Crystal record: Lu2In2AlGaN6 (Pm)

Lu2In2AlGaN6 was modelled from ScInGaN3 (P21/m; itself made from ScN by substitution) by replacing 50% of the Ga by Al in an ordered pattern, then replacing Sc by Lu.

Structure relaxed by PBE in the program VASP. Also run on that structure: r2SCAN (VASP). Relaxed separately: the machine-learned potential MACE-MPA-0+D3(BJ).

Computing times, on virtual CPUs of a shared server
Method | k-points | One run
PBE (VASP) | 5×8×3 | 6.2 min on 1 CPU
r2SCAN (VASP) | 5×8×3 | 3.8 min on 4 CPUs
MACE-MPA-0+D3(BJ) | n/a | under 1 s on 1 CPU
One run is the wall time to compute the 12-atom cell from scratch, at fixed geometry with those k-points, plus any analysis of its bands, orbitals and charges, which differs between methods.

In PBE, the valence edge lies off the points of symmetry and was only roughly located, which at times puts the hole mass 10% or more off.

The crystal is monoclinic (Pm). Its primitive cell in extended XYZ format, in Å:
12
Lattice="-0.0217 5.6492 0 0 0 3.2485 7.771 -0.0046 0" pbc="T T T"
N 3.973 1.255 2.436
N 3.847 4.419 0.812
N 1.305 3.34 2.436
N 6.409 2.247 0.812
N 1.349 0.422 0.812
N 6.363 5.241 2.436
Lu 7.748 4.243 0.812
Lu 7.759 1.387 2.436
Al 5.146 0.455 0.812
Ga 2.602 5.206 2.436
In 5.15 3.305 2.436
In 2.613 2.344 0.812

At 0 K, MACE-MPA-0+D3(BJ) finds no imaginary vibration in a supercell of 24 atoms.

Property | Method and value
Band gap (eV) | PBE gives 1.35, r2SCAN gives 1.85
Formation energy (eV/atom) | PBE gives −0.632, MACE-MPA-0+D3(BJ) gives −0.869
Volume per atom (Å³) | PBE gives 11.88, MACE-MPA-0+D3(BJ) gives 11.37
Bulk modulus (GPa) | MACE-MPA-0+D3(BJ) gives 205
Harmonic-mean electron mass (m_e) | PBE gives 0.160
Harmonic-mean hole mass (m_e) | PBE gives 0.67

In PBE the gap is indirect; the valence edge is mainly N p.